Relaxed structures: Ag2SrSnCl6

In Ag2SrSnCl6, a fraction x of the Ag atoms was replaced by Au. Every composition used one cell of 10 atoms with 2 of these sites, and the atoms and the lattice relaxed.

Ag2SrSnCl6 (R3), relaxed in r2SCAN+D3(BJ) (our DFT code):
{"group": "R3", "cell": {"a": 7.139, "c": 18.424}, "sites": [["Ag", "3a", 0, 0, 0.0017], ["Ag", "3a", 0, 0, 0.4969], ["Cl", "9b", 0.0186, 0.3779, 0.7677], ["Cl", "9b", 0.0227, 0.7153, 0.6044], ["Sn", "3a", 0, 0, 0.7036], ["Sr", "3a", 0, 0, 0.2066]]}

Ag2SrSnCl6 (R3), relaxed in rev-vdW-DF2 (CP2K):
{"group": "R3", "cell": {"a": 7.219, "c": 18.402}, "sites": [["Ag", "3a", 0, 0, 0.0022], ["Ag", "3a", 0, 0, 0.5063], ["Cl", "9b", 0.0475, 0.6892, 0.0625], ["Cl", "9b", 0.0476, 0.3548, 0.5648], ["Sn", "3a", 0, 0, 0.2933], ["Sr", "3a", 0, 0, 0.7911]]}

AgAuSrSnCl6 (R3), unstable to distortion according to a learned potential, relaxed in PBEsol (our DFT code) (doubtful: two programs disagree under PBEsol):
{"group": "R3", "cell": {"a": 6.969, "c": 19.957}, "sites": [["Ag", "3a", 0, 0, 0.483], ["Au", "3a", 0, 0, 0.0632], ["Cl", "9b", 0.0025, 0.6931, 0.3932], ["Cl", "9b", 0.0126, 0.3362, 0.218], ["Sn", "3a", 0, 0, 0.2884], ["Sr", "3a", 0, 0, 0.8068]]}

AgAuSrSnCl6 (R3), unstable to distortion according to a learned potential, relaxed in r2SCAN+D3(BJ) (our DFT code):
{"group": "R3", "cell": {"a": 7.067, "c": 19.544}, "sites": [["Ag", "3a", 0, 0, 0.4832], ["Au", "3a", 0, 0, 0.0603], ["Cl", "9b", 0.0055, 0.6898, 0.3915], ["Cl", "9b", 0.0099, 0.3384, 0.2204], ["Sn", "3a", 0, 0, 0.2883], ["Sr", "3a", 0, 0, 0.8072]]}

Au2SrSnCl6 (R-3), unstable to distortion according to a learned potential, relaxed in PBEsol (our DFT code) (doubtful: two programs disagree under PBEsol):
{"group": "R-3", "cell": {"a": 7.071, "c": 19.671}, "sites": [["Au", "6c", 0, 0, 0.2501], ["Cl", "18f", 0.0035, 0.3445, 0.2489], ["Sn", "3b", 0, 0, 0.5], ["Sr", "3a", 0, 0, 0]]}

Au2SrSnCl6 (R-3), unstable to distortion according to a learned potential, relaxed in r2SCAN+D3(BJ) (our DFT code):
{"group": "R-3", "cell": {"a": 7.22, "c": 18.799}, "sites": [["Au", "6c", 0, 0, 0.2499], ["Cl", "18f", 0.0038, 0.6613, 0.749], ["Sn", "3a", 0, 0, 0], ["Sr", "3b", 0, 0, 0.5]]}

Au2SrSnCl6 (R-3), unstable to distortion according to a learned potential, relaxed in rev-vdW-DF2 (CP2K):
{"group": "R-3", "cell": {"a": 7.293, "c": 18.863}, "sites": [["Au", "6c", 0, 0, 0.2498], ["Cl", "18f", 0.0008, 0.6619, 0.7492], ["Sn", "3a", 0, 0, 0], ["Sr", "3b", 0, 0, 0.5]]}
